Relaxed structures: RbLiO

Films of RbLiO were cut with (010), (100) or (110) faces. Each has the bulk's composition, and bare surfaces. The in-plane lattice was held at the bulk's, and all atoms relaxed.

RbLiO (Pnma), relaxed in PBEsol:
{"group": "Pnma", "cell": {"a": 6.47, "b": 3.491, "c": 8.839}, "sites": [["Li", "4c", 0.1037, 0.75, 0.4991], ["O", "4c", 0.1895, 0.25, 0.4525], ["Rb", "4c", 0.0035, 0.25, 0.8218]]}

RbLiO (Pnma), relaxed in r2SCAN:
{"group": "Pnma", "cell": {"a": 6.524, "b": 3.493, "c": 8.877}, "sites": [["Li", "4c", 0.1023, 0.75, 0.4977], ["O", "4c", 0.1869, 0.25, 0.4519], ["Rb", "4c", 0.0025, 0.25, 0.8211]]}

The (010) surface of RbLiO (Pnma), 8.7 Å film, relaxed in PBEsol:
30
Lattice="8.8387 0 0 0 6.4695 0 0 0 19.9823" pbc="T T F"
Rb 3.122 2.87 5.994
Rb 1.297 6.104 5.994
Li 4.718 0.348 6.623
O 0.647 2.113 6.553
Li 8.54 3.582 6.623
O 3.773 5.348 6.553
Rb 7.561 0.649 8.1
Rb 5.697 3.884 8.1
O 4.812 1.245 8.178
O 8.446 4.48 8.178
Li 0.581 2.754 8.311
Li 3.838 5.989 8.311
Li 4.904 0.563 9.991
O 0.34 2.071 9.991
Rb 3.115 2.708 9.991
Li 8.354 3.797 9.991
O 4.08 5.305 9.991
Rb 1.304 5.943 9.991
Li 0.581 2.754 11.672
Li 3.838 5.989 11.672
O 4.812 1.245 11.804
O 8.446 4.48 11.804
Rb 7.561 0.649 11.882
Rb 5.697 3.884 11.882
Li 4.718 0.348 13.359
O 0.647 2.113 13.429
Li 8.54 3.582 13.359
O 3.773 5.348 13.429
Rb 3.122 2.87 13.989
Rb 1.297 6.104 13.989

The (010) surface of RbLiO (Pnma), 8.7 Å film, relaxed in r2SCAN:
30
Lattice="8.8774 0 0 0 6.5236 0 0 0 19.9823" pbc="T T F"
Rb 3.137 2.883 6.008
Rb 1.302 6.145 6.008
Li 4.725 0.355 6.623
O 0.619 2.127 6.557
Li 8.591 3.617 6.623
O 3.82 5.388 6.557
Rb 7.571 0.634 8.108
Rb 5.745 3.896 8.108
O 4.796 1.259 8.175
O 8.52 4.52 8.175
Li 0.547 2.768 8.31
Li 3.891 6.029 8.31
Li 4.889 0.591 9.991
O 0.303 2.1 9.991
Rb 3.099 2.77 9.991
Li 8.427 3.853 9.991
O 4.135 5.362 9.991
Rb 1.34 6.032 9.991
Li 0.547 2.768 11.672
Li 3.891 6.029 11.672
O 4.796 1.259 11.807
O 8.52 4.52 11.807
Rb 7.571 0.634 11.874
Rb 5.745 3.896 11.874
Li 4.725 0.355 13.359
O 0.619 2.127 13.426
Li 8.591 3.617 13.359
O 3.82 5.388 13.426
Rb 3.137 2.883 13.975
Rb 1.302 6.145 13.975

The (100) surface of RbLiO (Pnma), 9.7 Å film, relaxed in PBEsol:
18
Lattice="3.4911 0 0 0 8.8387 0 0 0 21.9223" pbc="T T F"
Rb 0.873 7.481 7.499
Li 0.873 4.735 7.74
O 2.618 5.488 7.745
Rb 2.618 1.8 7.941
Li 2.618 4.206 9.045
O 0.873 3.423 9.21
O 2.618 8.675 9.684
Li 0.873 0.22 10.274
Rb 0.873 6.259 10.511
Rb 2.618 2.58 11.412
Li 2.618 8.618 11.648
O 0.873 0.164 12.238
O 2.618 5.416 12.713
Li 0.873 4.632 12.878
Rb 0.873 7.039 13.982
O 0.873 3.351 14.177
Li 2.618 4.104 14.182
Rb 2.618 1.357 14.423

The (100) surface of RbLiO (Pnma), 9.7 Å film, relaxed in r2SCAN:
18
Lattice="3.4933 0 0 0 8.8774 0 0 0 21.9223" pbc="T T F"
Rb 0.873 7.532 7.482
Li 0.873 4.772 7.705
O 2.62 5.507 7.693
Rb 2.62 1.818 7.909
Li 2.62 4.235 8.997
O 0.873 3.471 9.183
O 2.62 8.72 9.683
Li 0.873 0.201 10.28
Rb 0.873 6.267 10.52
Rb 2.62 2.61 11.402
Li 2.62 8.677 11.642
O 0.873 0.157 12.239
O 2.62 5.406 12.739
Li 0.873 4.642 12.926
Rb 0.873 7.059 14.013
O 0.873 3.37 14.229
Li 2.62 4.106 14.217
Rb 2.62 1.345 14.441

The (110) surface of RbLiO (Pnma), 9.2 Å film, relaxed in PBEsol:
36
Lattice="7.3513 0 0 0 8.8387 0 0 0 21.8455" pbc="T T F"
Rb 7.227 7.485 5.712
Rb 5.498 3.24 6.194
O 5.775 0.601 6.433
Li 1.65 4.766 6.743
Li 4.203 0.273 7.143
O 7.271 5.105 7.115
O 2.832 4.474 8.015
Li 6.025 0.356 8.243
Rb 4.973 6.119 8.42
Rb 1.795 1.861 8.705
Li 0.885 4.744 8.704
O 3.991 0.033 8.882
O 7.054 0.278 9.709
Rb 1.805 7.398 9.701
Li 2.857 4.402 9.881
Rb 5.897 2.929 9.972
Li 5.2 8.729 10.308
O 0.964 4.393 10.504
O 4.009 4.446 11.342
Li 7.125 0.11 11.538
Rb 6.428 5.909 11.873
Li 2.116 4.437 11.965
Rb 3.168 1.441 12.144
O 5.271 8.561 12.136
O 0.982 8.806 12.963
Li 4.088 4.095 13.142
Rb 3.178 6.978 13.14
Rb 0 2.72 13.425
Li 6.3 8.483 13.602
O 2.141 4.365 13.831
O 5.053 3.733 14.731
Li 0.77 8.565 14.702
Li 3.323 4.073 15.102
O 6.55 8.238 15.413
Rb 6.827 5.599 15.652
Rb 5.097 1.354 16.133
